Relaxed structures: Cd7ZnS8

One point defect at a time was put into Cd7ZnS8: S vacancy (next to 5 Cd and 1 Zn); Cd vacancy (site 2 of 4); Li interstitial. The perfect cell has 32 atoms. Its lattice was held, and the atoms relaxed.

A neutral S vacancy (next to 5 Cd and 1 Zn) in Cd7ZnS8 (Imm2), 32-atom cell, relaxed in r2SCAN:
31
Lattice="7.7206 0 0 0 0 7.7391 0 -10.7525 0" pbc="T T T"
S 5.512 -5.376 0.565
Cd 1.966 -8.054 0.926
Cd 1.966 -2.699 0.926
Cd 5.727 -8.053 0.981
Cd 5.727 -2.7 0.981
S 1.8 0 1.067
S 5.827 0 1.124
S 1.987 -5.376 1.22
Cd 3.812 0 2.834
S 3.744 -8.055 2.913
S 3.744 -2.697 2.913
Cd 7.689 0 2.899
S 7.516 -7.627 3.022
Cd 4.227 -5.376 2.991
S 7.516 -3.126 3.022
Zn 0.577 -5.376 3.065
S 1.846 0 4.802
S 5.817 0 4.829
Cd 5.747 -8.055 4.861
Cd 1.857 -8.045 4.86
Cd 1.857 -2.707 4.86
Cd 5.747 -2.698 4.861
S 1.794 -5.376 5.137
Cd 4.527 -5.376 5.873
Zn 3.834 0 6.351
S 3.854 -8.434 6.737
S 3.854 -2.319 6.737
S 7.69 -8.078 6.841
S 7.69 -2.675 6.841
Cd 7.665 0 6.834
Cd 0.125 -5.376 7.131

A neutral S vacancy (next to 5 Cd and 1 Zn) in Cd7ZnS8 (Imm2), 32-atom cell, relaxed in PBEsol:
31
Lattice="7.6267 0 0 0 0 7.633 0 -10.6814 0" pbc="T T T"
S 5.439 -5.341 0.548
Cd 1.922 -7.999 0.922
Cd 1.922 -2.682 0.922
Cd 5.653 -8 0.968
Cd 5.653 -2.682 0.968
S 1.804 0 1.014
S 5.75 0 1.097
S 1.994 -5.341 1.206
Cd 3.772 0 2.816
S 3.687 -8.004 2.872
Cd 4.18 -5.341 2.949
S 3.687 -2.678 2.872
Cd 7.608 0 2.851
S 7.417 -7.571 2.967
Zn 0.566 -5.341 3.025
S 7.417 -3.111 2.967
S 1.838 0 4.727
Cd 1.834 -7.994 4.791
Cd 5.67 -8.001 4.792
Cd 1.834 -2.688 4.791
Cd 5.67 -2.68 4.792
S 5.751 0 4.76
S 1.776 -5.341 5.088
Cd 4.459 -5.341 5.788
Zn 3.783 0 6.335
S 3.816 -8.367 6.652
S 7.604 -8.03 6.738
S 7.604 -2.651 6.738
S 3.816 -2.314 6.652
Cd 7.572 0 6.726
Cd 0.118 -5.341 7.041

A neutral Cd vacancy (site 2 of 4) in Cd7ZnS8 (Imm2), 32-atom cell, spin-polarized, relaxed in r2SCAN:
{"group": "Pmm2", "cell": {"a": 7.721, "b": 10.753, "c": 7.739}, "sites": [["Cd", "1a", 0, 0, 0.125], ["Cd", "1b", 0, 0.5, 0.1247], ["Cd", "1c", 0.5, 0, 0.625], ["Cd", "1d", 0.5, 0.5, 0.1248], ["Cd", "1d", 0.5, 0.5, 0.625], ["Cd", "4i", 0.2478, 0.248, 0.3772], ["Cd", "4i", 0.2478, 0.2481, 0.8728], ["S", "2e", 0.2721, 0, 0.3526], ["S", "2e", 0.2721, 0, 0.8974], ["S", "2f", 0.2488, 0.5, 0.3764], ["S", "2f", 0.2491, 0.5, 0.8738], ["S", "2g", 0, 0.25, 0.1249], ["S", "2g", 0, 0.279, 0.6249], ["S", "2h", 0.5, 0.2495, 0.6251], ["S", "2h", 0.5, 0.2521, 0.1252], ["Zn", "1b", 0, 0.5, 0.6238], ["Zn", "1c", 0.5, 0, 0.125]]}

A neutral Li interstitial in Cd7ZnS8 (Imm2), 32-atom cell, relaxed in r2SCAN:
33
Lattice="7.7206 0 0 0 0 7.7391 0 -10.7525 0" pbc="T T T"
S 1.833 -10.69 0.966
S 5.766 -10.69 0.966
Cd 1.862 -8.026 0.959
Cd 5.738 -8.025 0.959
S 1.946 -5.336 0.981
S 5.653 -5.336 0.981
Cd 1.892 -2.611 0.978
Cd 5.709 -2.611 0.978
Zn 7.66 -5.275 2.332
S 7.66 -7.715 2.814
Cd 7.66 -10.742 2.913
S 3.8 -8.036 2.889
S 7.66 -2.955 2.881
S 3.8 -2.659 2.9
Cd 3.8 -10.746 2.962
Cd 3.8 -5.343 2.994
Li 7.66 -6.475 4.718
S 1.791 -0.002 4.745
S 5.807 -0.002 4.746
Cd 1.859 -2.676 4.838
Cd 5.741 -2.676 4.838
Cd 2.032 -8.163 4.863
Cd 5.568 -8.163 4.863
S 1.951 -5.356 4.958
S 5.649 -5.356 4.958
Cd 7.66 -10.679 6.728
S 7.66 -7.95 6.673
S 3.8 -8.355 6.83
Cd 3.8 -5.318 6.776
S 7.66 -2.619 6.79
S 3.8 -2.378 6.775
Cd 7.66 -5.199 6.943
Zn 3.801 -0.003 7.154
